Computed properties of FeCoPt6 (Fm-3m)

This crystal was built from FePt3 (Pm-3m) by making a 1 + 1 superlattice of Fe and Co (111) planes.

PBEsol: plane-wave DFT (VASP), gave the structure
HSE06: hybrid DFT (our DFT code), at the PBEsol geometry
PET-OMat-S: machine-learned potential, relaxed for itself

Computing times, on virtual CPUs of a shared AMD EPYC server
Method | k-points | One run
PBEsol (VASP) | 9×9×9 | not given
MVS (VASP) | 9×9×9 | not given
r2SCAN (our DFT code) | 9×9×9 | 81 s on 2 CPUs
HSE06 (our DFT code) | 9×9×9 | 48 s on 16 CPUs
PET-OMat-S | n/a | under 1 s on 1 CPU
PBEsol+DMFT (w2dynamics) | 8×8×8 | not given
One run is the wall time to compute the 8-atom cell from scratch, at fixed geometry with those k-points, plus any analysis of its bands, orbitals and charges, which differs between methods. DMFT's k-points and times are for primitive cells, which can have fewer atoms, and one run covers its bands and all the iterations of its loop.

The orbital moments come from the runs for the magnetic anisotropy, which add spin-orbit coupling to each method's collinear density on a finer k-mesh than the one listed (in the first method, 10×10×10), with the spins along a cube axis. The element is Fe. Such a moment is a mean over its atoms, is positive along an atom's spin, and counts only what lies near the atom, in a way that differs between programs. In tests, PBEsol's were about right for Ni, but 25 to 40% below the measured ones for Fe and Co. HSE06 tends to make a metal's bands too wide and its moments too large, so a GGA is often nearer to measurement. Bulk FeCoPt6 (1 + 1 superlattice) was computed with parallel spins. At its relaxed geometry under PBEsol, the lower of two antiparallel starts ends within 15 meV per magnetic atom, so the true order is left open.

The crystal is cubic (Fm-3m). Its primitive cell in extended XYZ format, in Å:
8
Lattice="5.4323 0 0 -2.7161 4.7045 0 2.7161 -1.5682 4.4354" pbc="T T T"
Co 0 0 0
Fe 2.716 1.568 2.218
Pt 1.358 2.352 0
Pt 1.358 -0.784 2.218
Pt 2.716 0 0
Pt 0 1.568 2.218
Pt -1.358 2.352 0
Pt 4.074 -0.784 2.218

Property | PBEsol | HSE06 | PET-OMat-S
Formation energy (eV/atom) | −0.113 | n/a | −0.140
Spin moment per atom (μB) | 0.86 | 1.04 | n/a
Volume per atom (Å³) | 14.17 | n/a | 14.75
Orbital moment of the most magnetic element (μB) | 0.080 | n/a | n/a

It has no band gap in PBEsol, and the states at the Fermi level are mainly Pt d and Co d. It has none in HSE06 either. Dynamical mean-field theory (PBEsol+DMFT in w2dynamics; U = 7.3 eV and J = 0.88 eV on Co d; U = 6.6 eV and J = 0.82 eV on Fe d) describes the paramagnet at 600 K. Such results depend on U and J. The paramagnet is a bad metal, in which d electrons of Co and Fe scatter too strongly to form quasiparticles, so it has no mass enhancement. It has unscreened d moments of up to 2.9 μB.

At 0 K, PBEsol in our DFT code finds no imaginary vibration at the zone centre.